Relaxed structures: SiGe

Biaxial strain was applied to SiGe in the (010) plane. Positive strain is tensile. Indices refer to the conventional cell of the ordered crystal (Pmma). On the cubic axes of the simpler crystal in which Si and Ge aren't told apart, (010) is of the type {110}. The atoms and the rest of the lattice relaxed, so that the only stress is the imposed one.

SiGe (Pmma), +1% biaxial strain in the (010) plane, relaxed in PBEsol (GPAW):
{"group": "Pmma", "cell": {"a": 3.966, "b": 3.916, "c": 5.609}, "sites": [["Ge", "2f", 0.25, 0.5, 0.8702], ["Si", "2e", 0.25, 0, 0.6186]]}

SiGe (Pmma), +2% biaxial strain in the (010) plane, relaxed in PBEsol (GPAW):
{"group": "Pmma", "cell": {"a": 4.005, "b": 3.897, "c": 5.664}, "sites": [["Ge", "2f", 0.25, 0.5, 0.8712], ["Si", "2e", 0.25, 0, 0.6177]]}

SiGe (Pmma), +3% biaxial strain in the (010) plane, relaxed in PBEsol (GPAW):
{"group": "Pmma", "cell": {"a": 4.044, "b": 3.883, "c": 5.72}, "sites": [["Ge", "2f", 0.25, 0.5, 0.872], ["Si", "2e", 0.25, 0, 0.617]]}

SiGe (Pmma), +3% biaxial strain in the (010) plane, other dimensions held, relaxed in PBEsol (GPAW):
{"group": "Pmma", "cell": {"a": 4.044, "b": 3.936, "c": 5.72}, "sites": [["Ge", "2f", 0.25, 0.5, 0.8711], ["Si", "2e", 0.25, 0, 0.6178]]}
